Relaxed structures: PtPdNi2Ge4

Biaxial strain was applied to PtPdNi2Ge4 in the (001) plane. Positive strain is tensile. Indices refer to the conventional cell of the ordered crystal (Pm). The atoms and the rest of the lattice relaxed, so that the only stress is the imposed one.

PtPdNi2Ge4 (Pm), -2.4% biaxial strain in the (001) plane, relaxed in PBEsol (VASP):
{"group": "Pm", "cell": {"a": 5.408, "b": 3.438, "c": 6.127, "beta": 90.07}, "sites": [["Ge", "1a", 0.1897, 0, 0.3964], ["Ge", "1a", 0.6887, 0, 0.1039], ["Ge", "1b", 0.3176, 0.5, 0.9403], ["Ge", "1b", 0.8191, 0.5, 0.5601], ["Ni", "1b", 0.4926, 0.5, 0.3054], ["Ni", "1b", 0.9921, 0.5, 0.195], ["Pd", "1a", 0.5003, 0, 0.6833], ["Pt", "1a", 0.9998, 0, 0.8157]]}

PtPdNi2Ge4 (Pm), -1.2% biaxial strain in the (001) plane, relaxed in PBEsol (VASP):
{"group": "Pm", "cell": {"a": 5.474, "b": 3.48, "c": 6.044, "beta": 90.07}, "sites": [["Ge", "1a", 0.1893, 0, 0.3948], ["Ge", "1a", 0.6887, 0, 0.106], ["Ge", "1b", 0.3167, 0.5, 0.9374], ["Ge", "1b", 0.8187, 0.5, 0.5627], ["Ni", "1b", 0.4927, 0.5, 0.3056], ["Ni", "1b", 0.9921, 0.5, 0.1944], ["Pd", "1a", 0.5012, 0, 0.6826], ["Pt", "1a", 0.0006, 0, 0.8164]]}

PtPdNi2Ge4 (Pm), +1.2% biaxial strain in the (001) plane, relaxed in PBEsol (VASP):
{"group": "Pm", "cell": {"a": 5.607, "b": 3.565, "c": 5.889, "beta": 90.07}, "sites": [["Ge", "1a", 0.1883, 0, 0.392], ["Ge", "1a", 0.6888, 0, 0.1097], ["Ge", "1b", 0.3143, 0.5, 0.9314], ["Ge", "1b", 0.8175, 0.5, 0.5684], ["Ni", "1b", 0.4938, 0.5, 0.3051], ["Ni", "1b", 0.993, 0.5, 0.1942], ["Pd", "1a", 0.5026, 0, 0.6812], ["Pt", "1a", 0.0018, 0, 0.818]]}

PtPdNi2Ge4 (Pm), +2.4% biaxial strain in the (001) plane, relaxed in PBEsol (VASP):
{"group": "Pm", "cell": {"a": 5.674, "b": 3.607, "c": 5.816, "beta": 90.07}, "sites": [["Ge", "1a", 0.1876, 0, 0.3906], ["Ge", "1a", 0.6887, 0, 0.1116], ["Ge", "1b", 0.3131, 0.5, 0.9284], ["Ge", "1b", 0.817, 0.5, 0.5712], ["Ni", "1b", 0.4947, 0.5, 0.3047], ["Ni", "1b", 0.9938, 0.5, 0.1942], ["Pd", "1a", 0.503, 0, 0.6804], ["Pt", "1a", 0.0021, 0, 0.8188]]}

PtPdNi2Ge4 (Pm), +2.4% biaxial strain in the (001) plane, other dimensions held, relaxed in PBEsol (VASP):
{"group": "Pm", "cell": {"a": 5.674, "b": 3.607, "c": 5.964, "beta": 90.07}, "sites": [["Ge", "1a", 0.1903, 0, 0.3926], ["Ge", "1a", 0.6913, 0, 0.1089], ["Ge", "1b", 0.3108, 0.5, 0.9309], ["Ge", "1b", 0.8157, 0.5, 0.5694], ["Ni", "1b", 0.4965, 0.5, 0.3025], ["Ni", "1b", 0.9948, 0.5, 0.1966], ["Pd", "1a", 0.5006, 0, 0.6822], ["Pt", "1a", 0.9999, 0, 0.8169]]}
